Crystal record: Ca5Sm2Fe4Sn13 (P4/m)

The starting structure is that of Ca7Ni4Sn13 (P4/m), with the Ca on one of its sites replaced by Sm, and Ni replaced by Fe.

Method
VASP relaxed the atoms and the lattice in PBE, with PBE PAW potentials (Ca_pv, Fe_pv, Sn_d, Sm_3), a 520 eV cutoff, Gaussian smearing of 0.1 eV and 3×3×6 k-points along the computed cell's own vectors. The spins are collinear and spin–orbit coupling is left out, so no moment has an orbital part. An atom's moment is the part within a sphere round it, so the atoms' moments needn't add up to the cell's. In a test, such moments on V to Ni lay typically 0.2 to 0.4 μB from measured ordered moments. In a test, a search of spin orders like the one below ended with antiparallel spins for three in four known antiferromagnets, and with parallel ones for seven in eight ferromagnets.

Computing times, on virtual CPUs of a shared server
Method | k-points | Work | Runs | Total CPU time
PBE (VASP) | 3×3×6 | 1 cell of 24 atoms, relaxed | 4 | 7.8 h
A total includes any relaxation, mostly from another method's geometry, and further runs for band edges, spin states, other properties or references, whose cells and meshes can differ.

The 4f electrons of Sm are frozen in the core, as in Sm³⁺, so no computed moment includes theirs. By Hund's rules the free ion has 0.71 μB, from spin and orbit together, and a crystal's field can lower that. The PBE formation energy is against the pure elements, each relaxed by the same method, and has no fitted corrections. In a test on known compounds, such values lay typically 0.05 eV per atom from measured enthalpies, and over 0.18 in one case of ten. It doesn't show whether the crystal is stable against other compounds.

Results
Property | Method and value
Net spin moment of the 24-atom cell, without the 4f electrons of Sm | PBE gives 7.09 μB
Formation energy | PBE gives −0.384 eV/atom
Volume | PBE gives 24.70 Å³ per atom

In PBE the state given has parallel spins, and no gap or one of under 0.1 eV. Its spins started with sizes of 3 μB on Fe. The crystal was first relaxed from a start with parallel spins, and two other patterns of signs were then tried at that geometry. The first state is the one given. The nearest other had antiparallel spins that don't cancel, with a net moment of 3.24 μB for this cell, and lay 34 meV per atom of Fe above it. An order that wasn't tried may lie lower. The relaxation kept the symmetry of the atoms and their starting spins. Any distortions of under 0.02 Å were then averaged out.

Structure
The crystal is tetragonal, P4/m (No. 83), with a = 11.324 Å, c = 4.623 Å. These and the sites are of the conventional cell, and the computed one has 24 atoms.

Element | Site | Position | Spin moment in PBE, without the 4f electrons of Sm (μB)
Ca | 4j | 0.1685, 0.1626, 0 | 0.00
Ca | 1d | 1/2, 1/2, 1/2 | −0.05
Fe | 4k | 0.2195, 0.3867, 1/2 | 1.81
Sn | 4k | 0.0181, 0.2882, 1/2 | −0.02
Sn | 4k | 0.3837, 0.2205, 1/2 | −0.03
Sn | 4j | 0.3036, 0.4269, 0 | −0.04
Sn | 1b | 0, 0, 1/2 | −0.02
Sm | 2e | 0, 1/2, 0 | 0.01